Crystal record: Hf2TiCN2 (I4mm)

The starting structure is that of HfN (Fm-3m), with 1/3 of the N replaced by C and 1/3 of the Hf replaced by Ti in one ordered arrangement.

Method
We optimised the atoms and lattice with plane-wave PBEsol in VASP, keeping the symmetry. For comparison we relaxed it with the machine-learned potential MACE-MPA-0.

Computing times, on virtual CPUs of a shared server
Method | k-points | One run
PBEsol (VASP) | 11×11×11 | 3.5 min on 1 CPU
LAK (VASP) | 11×11×11 | 4.1 min on 4 CPUs
MACE-MPA-0 | n/a | under 1 s on 1 CPU
One run is the wall time to compute the 6-atom cell from scratch, at fixed geometry with those k-points, plus any analysis of its bands, orbitals and charges, which differs between methods.

The density of states is a broadened average over interpolated bands, and can be 20% or more from the value at the Fermi level itself. The formation energy's elemental references include diamond-cubic C.

Structure
The crystal is tetragonal (I4mm). Its primitive cell in extended XYZ format, in Å:
6
Lattice="-3.1536 0 0 0 -3.1536 0 -1.5768 -1.5768 6.6634" pbc="T T T"
C -1.577 -1.577 4.483
N -3.154 -3.154 2.16
N -1.577 -1.577 0.018
Ti -1.577 -1.577 6.62
Hf -1.577 -1.577 2.199
Hf -3.154 -3.154 4.509

Properties
Property | Method and value
Formation energy (eV/atom) | PBEsol gives −1.646, MACE-MPA-0 gives −1.564
Volume per atom (Å³) | PBEsol gives 11.04, MACE-MPA-0 gives 11.27
Bulk modulus (GPa) | MACE-MPA-0 gives 281
Density of states at E_F (states/eV per atom) | PBEsol gives 0.31

It has no band gap in PBEsol, and the states at the Fermi level are mainly Ti d and Hf d.

Stability
At 0 K, MACE-MPA-0 finds no imaginary vibration in a supercell of 24 atoms.